Ho2Co2Ag (P4/mbm)

The starting structure is that of MgY2Pd2 (P4/mbm), with Y replaced by Ho, Pd replaced by Co, and Mg replaced by Ag.

VASP relaxed the atoms and the lattice in PBE, with PBE PAW potentials (Co, Ag, Ho_3), a 520 eV cutoff, Gaussian smearing of 0.1 eV and 7×4×2 k-points along the computed cell's own vectors. The spins are collinear and spin–orbit coupling is left out, so no moment has an orbital part. An atom's moment is the part within a sphere round it, so the atoms' moments needn't add up to the cell's. In a test, a search of spin orders like the one below ended with antiparallel spins for three in four known antiferromagnets, and with parallel ones for seven in eight ferromagnets.

Computing times, on virtual CPUs of a shared server
Method | k-points | Work | Runs | Total CPU time
PBE (VASP) | 7×4×2 | 1 cell of 20 atoms, relaxed | 10 | 19 h
A total includes any relaxation, mostly from another method's geometry, and further runs for band edges, spin states, other properties or references, whose cells and meshes can differ.

The 4f electrons of Ho are frozen in the core, as in Ho³⁺, so no computed moment includes theirs. By Hund's rules the free ion has 10 μB, from spin and orbit together, and a crystal's field can lower that. The PBE formation energy is against the pure elements, each relaxed by the same method, and has no fitted corrections. In a test on known compounds, such values lay typically 0.05 eV per atom from measured enthalpies, and over 0.18 in one case of ten. It doesn't show whether the crystal is stable against other compounds.

Net spin moment of the 20-atom cell, without the 4f electrons of Ho: PBE gives 0.00 μB
Formation energy: PBE gives −0.200 eV/atom
Volume: PBE gives 18.76 Å³ per atom

In PBE the state given has antiparallel spins that cancel, and no gap or one of under 0.1 eV. Its spins started with sizes of 2.5 μB on Co. The cell was doubled to hold this order. The crystal was first relaxed from a start with parallel spins, and two other patterns of signs were then tried at that geometry. The lower lay 3 meV per atom of Co below the first state, so it was relaxed in its turn and is the one given. The first had no atom with a moment of 0.1 μB or more, with a net moment of 0.00 μB for this cell. So small a difference leaves the true order open. The relaxation kept the symmetry of the atoms and their starting spins. Any distortions of under 0.02 Å were then averaged out.

The crystal is tetragonal (P4/mbm). Its 20-atom cell in POSCAR format:
Ho2Co2Ag
1.0
0 0 3.8107
7.0165 0 0
0 14.033 0
Co Ag Ho
8 4 8
Direct
0 0.6148 0.0574
0 0.3852 0.4426
0 0.8852 0.3074
0 0.1148 0.1926
0 0.6148 0.5574
0 0.3852 0.9426
0 0.8852 0.8074
0 0.1148 0.6926
0 0 0
0 0.5 0.25
0 0 0.5
0 0.5 0.75
0.5 0.1781 0.339
0.5 0.8219 0.161
0.5 0.3219 0.089
0.5 0.6781 0.411
0.5 0.1781 0.839
0.5 0.8219 0.661
0.5 0.3219 0.589
0.5 0.6781 0.911

Spin moments in μB, without the 4f electrons of Ho, in the same order of atoms:
PBE: 0.34 −0.46 0.46 0.34 −0.34 0.46 −0.46 −0.34 0.00 0.00 0.00 0.00 −0.01 −0.08 −0.08 0.01 0.01 0.08 0.08 −0.01